Computed properties of Ir3Te5Se (Cm)

This crystal was derived from IrTe2 (C2/m) by replacing 16.7% of the Te by Se in an ordered pattern.

How was it computed?
VASP relaxed the cell in r2SCAN, with PBE PAW potentials (Se, Te, Ir), a 450 eV cutoff, Gaussian smearing of 0.1 eV. A copy was also relaxed with PBE (VASP) and the machine-learned potential PET-OMat-S.

Computing times, on virtual CPUs of a shared server
Method | k-points | One run
r2SCAN (VASP) | 8×6×8 | 3.6 min on 4 CPUs
PBE (VASP) | 8×6×8 | 3.9 min on 2 CPUs
PET-OMat-S | n/a | under 1 s on 1 CPU
One run is the wall time to compute the 9-atom cell from scratch, at fixed geometry with those k-points, plus any analysis of its bands, orbitals and charges, which differs between methods.

The density of states is a broadened average over interpolated bands, and can be 20% or more from the value at the Fermi level itself.

Where are the atoms?
The crystal is monoclinic (Cm). Its primitive cell in POSCAR format:
Ir3Te5Se
1.0
0 3.9867 0
-0.0823 0 5.3458
9.903 -1.9934 -0.0874
Se Te Ir
1 5 3
Direct
0.1197 0.7187 0.2395
0.8795 0.291 0.7591
0.2181 0.2297 0.4361
0.4572 0.7864 0.9144
0.5467 0.2292 0.0934
0.7787 0.751 0.5573
0.0026 0.5085 0.0051
0.658 0.9851 0.3159
0.3396 0.0005 0.6792

What does the calculation predict?
Property | r2SCAN | PBE | PET-OMat-S
Formation energy (eV/atom) | −0.371 | −0.297 | −0.287
Volume per atom (Å³) | 23.45 | 23.83 | 23.89
Bulk modulus (GPa) | n/a | n/a | 85
Density of states within 0.4 eV of E_F (states/eV per atom) | 0.21 | 0.25 | n/a

It has no band gap in r2SCAN, and the states at the Fermi level are mainly Ir d and Te p.

What is known of its stability?
At 0 K, PET-OMat-S finds no imaginary vibration in a supercell of 72 atoms. Its r2SCAN energy of mixing from IrTe2 and IrSe2 in the C2/m structure is −5 meV/atom.